Relaxed structures: Ti2ReRu

In Ti2ReRu, one Re atom in 8 was replaced by V, Cr or W. All runs used one cell of 32 atoms, in which the atoms and the lattice relaxed.

V substituting for Re in Ti2ReRu (Fm-3m), 1 in 8, spin-polarized, relaxed in PBE (VASP):
{"group": "Fm-3m", "cell": {"a": 12.407}, "sites": [["Re", "4b", 0, 0, 0.5], ["Re", "24d", 0, 0.25, 0.25], ["Ru", "8c", 0.25, 0.25, 0.25], ["Ru", "24e", 0, 0, 0.2472], ["Ti", "32f", 0.1246, 0.1246, 0.3754], ["Ti", "32f", 0.1266, 0.1266, 0.1266], ["V", "4a", 0, 0, 0]]}

Cr substituting for Re in Ti2ReRu (Fm-3m), 1 in 8, spin-polarized, relaxed in PBE (VASP):
{"group": "Fm-3m", "cell": {"a": 12.398}, "sites": [["Cr", "4a", 0, 0, 0], ["Re", "4b", 0, 0, 0.5], ["Re", "24d", 0, 0.25, 0.25], ["Ru", "8c", 0.25, 0.25, 0.25], ["Ru", "24e", 0, 0, 0.2465], ["Ti", "32f", 0.1246, 0.1246, 0.3754], ["Ti", "32f", 0.1265, 0.1265, 0.1265]]}

W substituting for Re in Ti2ReRu (Fm-3m), 1 in 8, relaxed in PBE (VASP):
{"group": "Fm-3m", "cell": {"a": 12.414}, "sites": [["Re", "4b", 0, 0, 0.5], ["Re", "24d", 0, 0.25, 0.25], ["Ru", "8c", 0.25, 0.25, 0.25], ["Ru", "24e", 0, 0, 0.2494], ["Ti", "32f", 0.1247, 0.1247, 0.3753], ["Ti", "32f", 0.1262, 0.1262, 0.1262], ["W", "4a", 0, 0, 0]]}
